PdHgP4 (Pc)

This crystal was derived from PdZnP4 (Pc; itself made from CuP2 by substitution) by replacing Zn by Hg.

Method
The geometry is from PBEsol (GPAW, 550 eV cutoff) under symmetry constraints. Single-point runs followed with the hybrid HSEsol (VASP). Values from the machine-learned potential PET-MAD-S 1.6 follow a separate relaxation.

Computing times, on virtual CPUs of a shared server
Method | k-points | One run
PBEsol (GPAW) | 4×5×4 | 2.4 min on 8 CPUs
r2SCAN (VASP) | 4×5×4 | not given
HSEsol (VASP) | 3×3×2 | not given
PET-MAD-S 1.6 | n/a | under 1 s on 1 CPU
One run is the wall time to compute the 12-atom cell from scratch, at fixed geometry with those k-points, plus any analysis of its bands, orbitals and charges, which differs between methods.

The HSEsol k-mesh misses a band edge, which was reached by a step of 0.38 eV along the PBEsol bands. Spin-orbit coupling is left out of the properties listed below, though the crystal holds Hg. The formation energy's elemental references include orthorhombic P.

Structure
The crystal is monoclinic (Pc). Its primitive cell in extended XYZ format, in Å:
12
Lattice="-2.3853 0 -5.6046 0 4.9752 0 7.7778 0 0.0052" pbc="T T T"
P 5.825 0.547 -3.361
P 3.633 3.388 -2.365
P -0.256 1.587 -2.367
P 1.936 4.428 -3.363
P 0.671 2.728 -4.038
P 1.009 4.975 -1.404
P 4.898 0.001 -1.401
P 4.56 2.247 -4.035
Hg 2.566 1.798 -0.78
Hg 6.455 3.177 -0.777
Pd -1.415 3.781 -4.854
Pd 2.474 1.194 -4.851

Stability
At 0 K, PET-MAD-S 1.6 finds no imaginary vibration in a supercell of 48 atoms.

Properties
Method | Band gap (eV) | Formation energy (eV/atom) | Volume per atom (Å³) | Bulk modulus (GPa)
PBEsol | 0.34 | −0.107 | 18.07 | n/a
HSEsol | 0.86 | n/a | n/a | n/a
PET-MAD-S 1.6 | n/a | −0.086 | 18.47 | 76

In PBEsol the gap is indirect; the valence edge is mainly Pd d and P p; the conduction edge is mainly Pd d, P s and Hg s.